Sr2CrAl3O8 (P21)

The starting structure is that of SrAl2O4 (P21), with the Al on one of its sites replaced by Cr.

Method
VASP relaxed the atoms and the lattice in PBE+U, with PBE PAW potentials (O, Al, Cr_pv, Sr_sv), a 520 eV cutoff, Gaussian smearing of 0.05 eV, U = 3.7 eV on Cr d and 4×3×3 k-points along the computed cell's own vectors. r2SCAN was run once at that geometry, with no U, from the same starting spins. Its potential for Cr has the 3p shell in the core. The spins are collinear and spin–orbit coupling is left out, so no moment has an orbital part. An atom's moment is the part within a sphere round it, so the atoms' moments needn't add up to the cell's. In a test, such moments on V to Ni lay typically 0.2 to 0.4 μB from measured ordered moments. In a test, a search of spin orders like the one below ended with antiparallel spins for three in four known antiferromagnets, and with parallel ones for seven in eight ferromagnets.

Computing times, on virtual CPUs of a shared server
Method | k-points | Work | Runs | Total CPU time
PBE+U (VASP) | 4×3×3 | 1 cell of 28 atoms, relaxed | 5 | 2.7 h
r2SCAN (VASP) | 4×3×3 | 1 cell of 28 atoms, fixed geometry | 1 | 65 min
A total includes any relaxation, mostly from another method's geometry, and further runs for band edges, spin states, other properties or references, whose cells and meshes can differ.

The PBE+U formation energy is against the pure elements, each relaxed by the same method but with no U on Cr. It includes the fitted corrections of Wang et al. (2021) that the Materials Project uses: −0.687 eV for each O and −1.999 eV for each Cr. In a test on known compounds, such values lay typically 0.05 eV per atom from measured enthalpies, and over 0.18 in one case of ten. It doesn't show whether the crystal is stable against other compounds.

Results
Net spin moment of the 28-atom cell: PBE+U gives 6.00 μB, r2SCAN gives 6.00 μB
Formation energy: PBE+U gives −3.157 eV/atom
Volume: PBE+U gives 14.27 Å³ per atom

In PBE+U the state given has parallel spins, and a gap at the computed k-points. Its spins started with sizes of 4 μB on Cr. The crystal was first relaxed from a start with parallel spins, and one other pattern of signs was then tried at that geometry. The first state is the one given. The other had antiparallel spins that cancel, and lay within 1 meV per atom of Cr of it, above or below. So small a difference leaves the true order open. The relaxation kept the symmetry of the atoms and their starting spins. Any distortions of under 0.02 Å were then averaged out.

Structure
The crystal is monoclinic, P21 (No. 4), with a = 5.255 Å, b = 9.009 Å, c = 8.444 Å, β = 92.1°. These and the sites are of the conventional cell, and the computed one has 28 atoms.

Element | Site | Position | Spin moment in PBE+U (μB) | Spin moment in r2SCAN (μB)
O | 2a | 0.3423, 0.8896, 0.0025 | −0.01 | 0.01
O | 2a | 0.1143, 0.2289, 0.5282 | 0.00 | 0.00
O | 2a | 0.8989, 0.1615, 0.2231 | 0.00 | 0.00
O | 2a | 0.0824, 0.2695, 0.8613 | 0.01 | 0.03
O | 2a | 0.8942, 0.4783, 0.2741 | 0.00 | 0.00
O | 2a | 0.3527, 0.0028, 0.3463 | 0.01 | 0.03
O | 2a | 0.4309, 0.6617, 0.2677 | 0.00 | 0.01
O | 2a | 0.4035, 0.3185, 0.2698 | 0.00 | 0.00
Al | 2a | 0.1988, 0.1771, 0.3316 | 0.00 | 0.00
Al | 2a | 0.2302, 0.1614, 0.7160 | 0.00 | 0.00
Al | 2a | 0.7132, 0.3270, 0.1968 | 0.00 | 0.00
Cr | 2a | 0.2521, 0.8405, 0.2091 | 2.85 | 2.76
Sr | 2a | 0.2040, 0.4945, 0.0342 | 0.00 | 0.00
Sr | 2a | 0.2453, 0.5044, 0.4909 | 0.00 | 0.00